Relaxed structures: GeSSe

One point defect at a time was put into GeSSe: Se-on-S antisite (site 1 of 2); S vacancy (site 2 of 2); S-on-Se antisite (site 1 of 2). The perfect cell has 24 atoms. Its lattice was held, and the atoms relaxed.

A neutral Se-on-S antisite (site 1 of 2) in GeSSe (P3m1), 24-atom cell, relaxed in PBE+D3(BJ) (VASP):
{"group": "P3m1", "cell": {"a": 7.015, "c": 11.647}, "sites": [["Ge", "1b", "1/3", "2/3", 0.1153], ["Ge", "1c", "2/3", "1/3", 0.6341], ["Ge", "3d", 0.1652, 0.3303, 0.6336], ["Ge", "3d", 0.333, 0.1665, 0.1158], ["S", "1a", 0, 0, 0.9972], ["S", "3d", 0.3321, 0.166, 0.7516], ["S", "3d", 0.5006, 0.0012, 0.9972], ["Se", "1a", 0, 0, 0.5005], ["Se", "1b", "1/3", "2/3", 0.7649], ["Se", "1c", "2/3", "1/3", 0.2476], ["Se", "3d", 0.1668, 0.3335, 0.2474], ["Se", "3d", 0.5004, 0.0009, 0.5012]]}

A neutral S vacancy (site 2 of 2) in GeSSe (P3m1), 24-atom cell, spin-polarized, relaxed in PBE+D3(BJ) (VASP):
23
Lattice="7.0149 0 0 -3.5074 6.0751 0 0 0 11.6474" pbc="T T T"
Ge -1.703 3.002 1.058
Ge 3.478 0.011 1.296
Ge 1.918 3.113 1.509
Ge 3.519 5.886 1.509
Se 5.285 0.969 2.809
Se 0.044 4.042 2.809
Se 1.725 1.023 2.91
Se 3.754 3.901 2.904
Se 3.47 2.026 5.916
Se -0.054 2.05 5.891
Se -1.778 5.085 5.916
Se 1.745 5.061 5.904
Ge 1.706 1.034 7.432
Ge 5.232 1.018 7.431
Ge -0.024 4.063 7.431
Ge 3.479 4.06 7.458
S 3.48 0.009 8.804
S 6.977 0.053 8.815
S 1.684 3.035 8.815
S 5.238 3.045 8.828
S 3.232 2.04 11.551
S 1.768 5.048 11.621
S -1.91 5.284 11.551

A neutral S-on-Se antisite (site 1 of 2) in GeSSe (P3m1), 24-atom cell, relaxed in PBE+D3(BJ) (VASP):
{"group": "P3m1", "cell": {"a": 7.015, "c": 11.647}, "sites": [["Ge", "1a", 0, 0, 0.6363], ["Ge", "1c", "2/3", "1/3", 0.1154], ["Ge", "3d", 0.1652, 0.3304, 0.1169], ["Ge", "3d", 0.5001, 0.0002, 0.6351], ["S", "1a", 0, 0, 0.2346], ["S", "1b", "1/3", "2/3", 0.9993], ["S", "1c", "2/3", "1/3", 0.7528], ["S", "3d", 0.1669, 0.3338, 0.7533], ["S", "3d", 0.3327, 0.1663, 0.998], ["Se", "1b", "1/3", "2/3", 0.5015], ["Se", "3d", 0.3315, 0.1657, 0.5019], ["Se", "3d", 0.5009, 0.0019, 0.2482]]}
